Ru2Rh3Pt4 (C2/m)

The starting structure is a calculated one from the Alexandria database (agm003341632).

Method
Our DFT code relaxed the cell in r2SCAN, with our DFT code's soft PAW datasets, plane waves to 500 eV, Gaussian smearing of 0.1 eV. That geometry also served for the hybrid HSE06 (our DFT code). A copy was also relaxed with PBEsol (our DFT code) and the machine-learned potential PET-MAD-S 1.6.

Computing times, on virtual CPUs of a shared AMD EPYC server
Method | k-points | One run
r2SCAN (our DFT code) | 8×8×5 | 1.8 min on 1 CPU
r2SCAN (VASP) | 8×8×5 | not given
PBEsol (our DFT code) | 8×8×5 | 53 s on 1 CPU
mBEEF (VASP) | 8×8×5 | not given
r2SCAN+SOC (our DFT code) | 8×8×5 | 98 s on 4 CPUs
HSE06 (our DFT code) | 8×8×5 | 87 s on 8 CPUs
HISS (our DFT code) | 8×8×5 | 98 s on 8 CPUs
PET-MAD-S 1.6 | n/a | under 1 s on 1 CPU
One run is the wall time to compute the 9-atom cell from scratch, at fixed geometry with those k-points, plus any analysis of its bands, orbitals and charges, which differs between methods.

HSE06 tends to make a metal's bands too wide and its moments too large, so a GGA is often nearer to measurement. The density of states is a broadened average over interpolated bands, and can be 20% or more from the value at the Fermi level itself.

Structure
Monoclinic, C2/m (No. 12), with a = 11.541 Å, b = 3.841 Å, c = 6.142 Å, β = 108.3°
Ru 4i (0.3284, 0, 0.004)
Rh 2a (0, 0, 0), 4i (0.1135, 0, 0.679)
Pt 4i (0.2213, 0, 0.325), 4i (0.5521, 0, 0.324)

Properties
Property | Method and value
Formation energy (eV/atom) | r2SCAN gives −0.030, PBEsol gives −0.029, PET-MAD-S 1.6 gives −0.029
Volume per atom (Å³) | r2SCAN gives 14.36, PBEsol gives 14.13, PET-MAD-S 1.6 gives 14.36
Bulk modulus (GPa) | PBEsol gives 300, PET-MAD-S 1.6 gives 249
Density of states at E_F (states/eV per atom) | r2SCAN gives 1.20, HSE06 gives 0.87, PBEsol gives 1.22
Shear modulus (GPa) | PBEsol gives 151, PET-MAD-S 1.6 gives 122
Debye temperature from elasticity (K) | PBEsol gives 410, PET-MAD-S 1.6 gives 370
Highest phonon at Γ (cm⁻¹) | PBEsol gives 233, PET-MAD-S 1.6 gives 224

It has no band gap in r2SCAN, and the states at the Fermi level are mainly Rh d, Pt d and Ru d. It has none in HSE06 or HISS either.

Stability
At 0 K, PBEsol finds no imaginary vibration at the zone centre.